Computed properties of RbZnI3 (C2/m)

The starting structure is a calculated one from the Alexandria database (agm003708378).

How was it computed?
Structure relaxed by HSE06 in our DFT code. Also run on that structure: r2SCAN+D3(BJ)+SOC (our DFT code). Relaxed separately: r2SCAN (our DFT code).

Computing times, on virtual CPUs of a shared AMD EPYC server
Method | k-points | One run
HSE06 (our DFT code) | 3×3×4 | 47 s on 4 CPUs
r2SCAN (our DFT code) | 3×3×4 | 58 s on 1 CPU
r2SCAN+D3(BJ)+SOC (our DFT code) | 3×3×4 | 73 s on 4 CPUs
HSEsol (our DFT code) | 2×2×3 | 63 s on 2 CPUs
One run is the wall time to compute the 10-atom cell from scratch, at fixed geometry with those k-points, plus any analysis of its bands, orbitals and charges, which differs between methods. Semilocal runs correct the energies, forces and stresses of HSEsol (our DFT code) for a coarse k-mesh, and a single run's time leaves them out.

The formation energy's elemental references include the I2 molecule.

What does the calculation predict?
Property | HSE06 | r2SCAN | r2SCAN+D3(BJ)+SOC
Band gap (eV) | 4.20 | 3.64 | 3.42
Formation energy (eV/atom) | −1.190 | −1.268 | n/a
Volume per atom (Å³) | 44.98 | 42.87 | n/a
Harmonic-mean electron mass (m_e) | n/a | 0.385 | 0.391
Harmonic-mean hole mass (m_e) | n/a | 0.93 | 0.94

In HSE06 the gap is direct. EV93 in the program VASP disagrees on the harmonic-mean electron mass, giving 0.501 m_e.

What is known of its stability?
At 0 K, PBEsol in our DFT code finds no imaginary vibration at the zone centre, though the machine-learned potential SevenNet-0+D3(BJ) finds a vibration that is very soft or unstable.

Where are the atoms?
data_RbZnI3
_symmetry_space_group_name_H-M 'C2/m'
_symmetry_Int_Tables_number 12
_cell_length_a 13.78
_cell_length_b 10.808
_cell_length_c 6.05
_cell_angle_alpha 90
_cell_angle_beta 93.26
_cell_angle_gamma 90
loop_
_atom_site_label
_atom_site_fract_x
_atom_site_fract_y
_atom_site_fract_z
Zn1 0 0.3349 0
Rb1 0.1983 0 0.7639
I1 0.3999 0 0.229
I2 0.1254 0.2087 0.2393

Zn has 4 I at 2.58 to 2.69 Å.